Trigonal CaAg4Au from first principles

This crystal was built from CaAu5 (F-43m) by replacing 80% of the Au by Ag in an ordered pattern.

Method
The geometry is from r2SCAN (our DFT code, 500 eV cutoff) under symmetry constraints. Values from the hybrid HSE06 (our DFT code) and PBEsol (our DFT code) follow a separate relaxation.

Computing times, on virtual CPUs of a shared AMD EPYC server
Method | k-points | One run
r2SCAN (our DFT code) | 9×9×9 | 1.7 min on 1 CPU
PBEsol (our DFT code) | 9×9×9 | 59 s on 1 CPU
TPSS (VASP) | 9×9×9 | not given
HSE06 (our DFT code) | 7×7×7 | 68 s on 6 CPUs
One run is the wall time to compute the 6-atom cell from scratch, at fixed geometry with those k-points, plus any analysis of its bands, orbitals and charges, which differs between methods.

HSE06 tends to make a metal's bands too wide and its moments too large, so a GGA is often nearer to measurement. The density of states is a broadened average over interpolated bands, and can be 20% or more from the value at the Fermi level itself.

Structure
The crystal is trigonal (R3m). Its primitive cell in fractional coordinates:
a, b, c = 5.515, 5.515, 5.529 Å; α, β, γ = 60.08°, 60.08°, 60°
Ca 0.0021 0.0021 0.9936
Ag 0.7509 0.7509 0.7473
Ag 0.3748 0.8728 0.3775
Ag 0.3748 0.3748 0.3775
Ag 0.8728 0.3748 0.3775
Au 0.3745 0.3745 0.8766

Properties
Property | Method and value
Formation energy (eV/atom) | r2SCAN gives −0.245, HSE06 gives −0.234, PBEsol gives −0.237
Volume per atom (Å³) | r2SCAN gives 19.84, HSE06 gives 20.37, PBEsol gives 19.21
Bulk modulus (GPa) | PBEsol gives 93
Density of states within 0.4 eV of E_F (states/eV per atom) | r2SCAN gives 0.37, HSE06 gives 0.32, PBEsol gives 0.39
Shear modulus (GPa) | PBEsol gives 32
Debye temperature from elasticity (K) | PBEsol gives 226

It has no band gap in r2SCAN. It has none in HSE06 either.

Stability
At 0 K, r2SCAN finds no imaginary vibration at the zone centre. Its r2SCAN energy of mixing from CaAu5 and CaAg5 in the F-43m structure is −34 meV/atom.